K2TeS3 (Cc)

This crystal was derived from Ag2TeS3 (Cc) by replacing Ag by K.

Method
We optimised the atoms and lattice with plane-wave PBEsol in our DFT code, keeping the symmetry. We then ran the hybrid HSE06 (our DFT code) and mBEEF (VASP) on the result. For comparison we relaxed it with the machine-learned potential PET-OMAD-S.

Computing times, on virtual CPUs of a shared AMD EPYC server
Method | k-points | One run
PBEsol (our DFT code) | 5×5×4 | 2 min on 1 CPU
mBEEF (VASP) | 5×5×4 | not given
r2SCAN (our DFT code) | 5×5×4 | 1.7 min on 1 CPU
HISS (our DFT code) | 3×3×2 | 2.2 min on 1 CPU
HSE06 (our DFT code) | 3×3×2 | 1.9 min on 1 CPU
PET-OMAD-S | n/a | under 1 s on 1 CPU
One run is the wall time to compute the 12-atom cell from scratch, at fixed geometry with those k-points, plus any analysis of its bands, orbitals and charges, which differs between methods.

Spin-orbit coupling is left out of the properties listed below, though the crystal holds Te. The formation energy's elemental references include the S8 molecule. mBEEF is a meta-GGA that was fitted to molecules, solids and adsorption together. mBEEF typically makes a semiconductor's gap 0.5 eV too narrow.

Structure
Monoclinic, Cc (No. 9), with a = 7.487 Å, b = 13.075 Å, c = 7.719 Å, β = 107.2°
S 4a (0.216, 0.2826, 0.153), 4a (0.221, 0.5651, 0.184), 4a (0.292, 0.0791, 0.676)
K 4a (0.010, 0.0864, 0.942), 4a (0.008, 0.2473, 0.442)
Te 4a (0.031, 0.4282, 0.027)

K has 6 S at 3.11 to 3.42 Å; Te has 3 S at 2.38 to 2.40 Å.

Properties
Property | Method and value
Band gap (eV) | PBEsol gives 2.32, HSE06 gives 3.19, mBEEF gives 2.72
Formation energy (eV/atom) | PBEsol gives −0.745, PET-OMAD-S gives −0.718
Volume per atom (Å³) | PBEsol gives 30.07, PET-OMAD-S gives 29.86
Mean static permittivity | PBEsol gives 8.1
Bulk modulus (GPa) | PET-OMAD-S gives 15
Harmonic-mean hole mass (m_e) | mBEEF gives 4.10

In PBEsol the gap is indirect; the valence edge is mainly S p; the conduction edge is mainly Te p and S p.

Experiment
A sample of this composition has been made, with a cell that fits P21/c (Rumpf et al., 1999).

Stability
At 0 K, PBEsol finds no imaginary vibration at the zone centre.